Relaxed structures: CuCrSe2

In CuCrSe2, every Cu atom was replaced by Li, Rb or Au. Each began in the structure of CuCrSe2, and the atoms and the lattice relaxed within its symmetry.

CuCrSe2 (R3m), spin-polarized, relaxed in HSE12s:
{"group": "R3m", "cell": {"a": 3.723, "c": 19.462}, "sites": [["Cr", "3a", 0, 0, 0.1465], ["Cu", "3a", 0, 0, 0.0014], ["Se", "3a", 0, 0, 0.4036], ["Se", "3a", 0, 0, 0.8805]]}

LiCrSe2 (R3m), spin-polarized, relaxed in PBEsol:
{"group": "R3m", "cell": {"a": 3.657, "c": 20.139}, "sites": [["Cr", "3a", 0, 0, 0.1457], ["Li", "3a", 0, 0, 0.0014], ["Se", "3a", 0, 0, 0.4076], ["Se", "3a", 0, 0, 0.8773]]}

LiCrSe2 (R3m), spin-polarized, relaxed in r2SCAN+rVV10:
{"group": "R3m", "cell": {"a": 3.69, "c": 20.197}, "sites": [["Cr", "3a", 0, 0, 0.1459], ["Li", "3a", 0, 0, 0.0013], ["Se", "3a", 0, 0, 0.4065], ["Se", "3a", 0, 0, 0.8783]]}

LiCrSe2 (R3m), spin-polarized, relaxed in HSE06:
{"group": "R3m", "cell": {"a": 3.705, "c": 20.253}, "sites": [["Cr", "3a", 0, 0, 0.1458], ["Li", "3a", 0, 0, 0.0013], ["Se", "3a", 0, 0, 0.4069], ["Se", "3a", 0, 0, 0.878]]}

LiCrSe2 (R3m), spin-polarized, relaxed in HSE12s:
{"group": "R3m", "cell": {"a": 3.708, "c": 20.274}, "sites": [["Cr", "3a", 0, 0, 0.1459], ["Li", "3a", 0, 0, 0.0011], ["Se", "3a", 0, 0, 0.4068], ["Se", "3a", 0, 0, 0.8782]]}

RbCrSe2 (R3m), spin-polarized, unstable to distortion according to a learned potential, relaxed in r2SCAN:
{"group": "R3m", "cell": {"a": 3.849, "c": 25.052}, "sites": [["Cr", "3a", 0, 0, 0.8534], ["Rb", "3a", 0, 0, 0.0051], ["Se", "3a", 0, 0, 0.1349], ["Se", "3a", 0, 0, 0.5746]]}

RbCrSe2 (R3m), spin-polarized, unstable to distortion according to a learned potential, relaxed in PBEsol:
{"group": "R3m", "cell": {"a": 3.803, "c": 24.666}, "sites": [["Cr", "3a", 0, 0, 0.1465], ["Rb", "3a", 0, 0, 0.9951], ["Se", "3a", 0, 0, 0.426], ["Se", "3a", 0, 0, 0.8644]]}

RbCrSe2 (R3m), spin-polarized, unstable to distortion according to a learned potential, relaxed in r2SCAN+rVV10:
{"group": "R3m", "cell": {"a": 3.82, "c": 24.962}, "sites": [["Cr", "3a", 0, 0, 0.1467], ["Rb", "3a", 0, 0, 0.9947], ["Se", "3a", 0, 0, 0.4251], ["Se", "3a", 0, 0, 0.8655]]}

RbCrSe2 (R3m), spin-polarized, unstable to distortion according to a learned potential, relaxed in HSE06:
{"group": "R3m", "cell": {"a": 3.855, "c": 24.983}, "sites": [["Cr", "3a", 0, 0, 0.8534], ["Rb", "3a", 0, 0, 0.005], ["Se", "3a", 0, 0, 0.1351], ["Se", "3a", 0, 0, 0.5745]]}

RbCrSe2 (R3m), spin-polarized, unstable to distortion according to a learned potential, relaxed in HSE12s:
{"group": "R3m", "cell": {"a": 3.855, "c": 25.001}, "sites": [["Cr", "3a", 0, 0, 0.1466], ["Rb", "3a", 0, 0, 0.995], ["Se", "3a", 0, 0, 0.4252], ["Se", "3a", 0, 0, 0.8652]]}

AuCrSe2 (R3m), spin-polarized, unstable to distortion according to a learned potential, relaxed in PBEsol:
{"group": "R3m", "cell": {"a": 3.702, "c": 20.31}, "sites": [["Au", "3a", 0, 0, 0.004], ["Cr", "3a", 0, 0, 0.8532], ["Se", "3a", 0, 0, 0.1236], ["Se", "3a", 0, 0, 0.5872]]}

AuCrSe2 (R3m), spin-polarized, unstable to distortion according to a learned potential, relaxed in r2SCAN+rVV10:
{"group": "R3m", "cell": {"a": 3.709, "c": 20.759}, "sites": [["Au", "3a", 0, 0, 0.0059], ["Cr", "3a", 0, 0, 0.8523], ["Se", "3a", 0, 0, 0.1227], ["Se", "3a", 0, 0, 0.5871]]}

AuCrSe2 (R3m), spin-polarized, unstable to distortion according to a learned potential, relaxed in HSE06:
{"group": "R3m", "cell": {"a": 3.746, "c": 20.768}, "sites": [["Au", "3a", 0, 0, 0.9943], ["Cr", "3a", 0, 0, 0.1476], ["Se", "3a", 0, 0, 0.4134], ["Se", "3a", 0, 0, 0.8767]]}

AuCrSe2 (R3m), spin-polarized, unstable to distortion according to a learned potential, relaxed in HSE12s:
{"group": "R3m", "cell": {"a": 3.748, "c": 20.853}, "sites": [["Au", "3a", 0, 0, 0.994], ["Cr", "3a", 0, 0, 0.1478], ["Se", "3a", 0, 0, 0.4134], ["Se", "3a", 0, 0, 0.8769]]}
